Relaxed structures: Tc2Al

One point defect at a time was put into Tc2Al: Al vacancy; Tc vacancy; H interstitial. The perfect cell has 27 atoms. Its lattice was held, and the atoms relaxed.

A neutral Al vacancy in Tc2Al (I4/mmm), 27-atom cell, relaxed in PBEsol (VASP):
{"group": "I4/mmm", "cell": {"a": 8.855, "c": 9.471}, "sites": [["Al", "8h", 0.1661, 0.1661, 0.5], ["Al", "8i", 0, 0.331, 0], ["Tc", "4e", 0, 0, 0.3242], ["Tc", "16m", 0.1667, 0.1667, 0.1702], ["Tc", "16n", 0, 0.3331, 0.3285]]}

A neutral Tc vacancy in Tc2Al (I4/mmm), 27-atom cell, relaxed in PBEsol (VASP):
{"group": "I4mm", "cell": {"a": 8.855, "c": 9.471}, "sites": [["Al", "2a", 0, 0, 0.005], ["Al", "8c", 0.161, 0.161, 0.4937], ["Al", "8d", 0, 0.3343, 0.0015], ["Tc", "2a", 0, 0, 0.6782], ["Tc", "8c", 0.1655, 0.1655, 0.1735], ["Tc", "8c", 0.167, 0.167, 0.8351], ["Tc", "8d", 0, 0.328, 0.6684], ["Tc", "8d", 0, 0.3359, 0.3245]]}

A neutral H interstitial in Tc2Al (I4/mmm), 27-atom cell, relaxed in PBEsol (VASP):
{"group": "Imm2", "cell": {"a": 8.855, "b": 9.471, "c": 8.855}, "sites": [["Al", "2a", 0, 0, 0.0005], ["Al", "2a", 0, 0, 0.3351], ["Al", "2a", 0, 0, 0.6702], ["Al", "4c", 0.1651, 0.5, 0.8352], ["Al", "4c", 0.1694, 0.5, 0.1657], ["Al", "4c", 0.1705, 0.5, 0.5056], ["H", "2b", 0, 0.5, 0.3478], ["Tc", "4d", 0, 0.3238, 0.3352], ["Tc", "4d", 0, 0.3301, 0.6675], ["Tc", "4d", 0, 0.3303, 0.0028], ["Tc", "8e", 0.1675, 0.1679, 0.1677], ["Tc", "8e", 0.1675, 0.1676, 0.5028], ["Tc", "8e", 0.1677, 0.1698, 0.8353]]}
